Ag12In3Au (Im-3m)

This crystal was built from Ag3In (Pm-3m) by replacing 25% of the In by Au in an ordered pattern.

The geometry is from r2SCAN (VASP, 450 eV cutoff) under symmetry constraints. Values from PBEsol (VASP) and the machine-learned potential PET-OMat-S follow a separate relaxation.

Computing times, on virtual CPUs of a shared AMD EPYC server
Method | k-points | One run
r2SCAN (VASP) | 5×5×5 | 5 min on 2 CPUs
PBEsol (VASP) | 5×5×5 | 4.5 min on 1 CPU
SCAN+rVV10 (VASP) | 5×5×5 | 5.5 min on 2 CPUs
PET-OMat-S | n/a | under 1 s on 1 CPU
One run is the wall time to compute the 16-atom cell from scratch, at fixed geometry with those k-points, plus any analysis of its bands, orbitals and charges, which differs between methods.

The density of states is a broadened average over interpolated bands, and can be 20% or more from the value at the Fermi level itself.

Formation energy (eV/atom): r2SCAN gives −0.048, PBEsol gives −0.059, PET-OMat-S gives −0.058
Volume per atom (Å³): r2SCAN gives 18.10, PBEsol gives 17.45, PET-OMat-S gives 18.72
Bulk modulus (GPa): PET-OMat-S gives 83
Density of states within 0.4 eV of E_F (states/eV per atom): r2SCAN gives 0.26, PBEsol gives 0.27

It has no band gap in r2SCAN.

At 0 K, PET-OMat-S finds no imaginary vibration at the zone centre.

The crystal is cubic (Im-3m). Its primitive cell in POSCAR format:
Ag12In3Au
1.0
4.1675 4.1675 4.1675
-4.1675 4.1675 -4.1675
-4.1675 -4.1675 4.1675
Ag Au In
12 1 3
Direct
0.4973 0.2486 0.2486
0.5027 0.7514 0.7514
0 0.2486 0.7514
0 0.7514 0.2486
0.2486 0.7514 0
0.2486 0.2486 0.4973
0.7514 0.7514 0.5027
0.7514 0.2486 0
0.2486 0 0.7514
0.2486 0.4973 0.2486
0.7514 0 0.2486
0.7514 0.5027 0.7514
0 0 0
0 0.5 0.5
0.5 0 0.5
0.5 0.5 0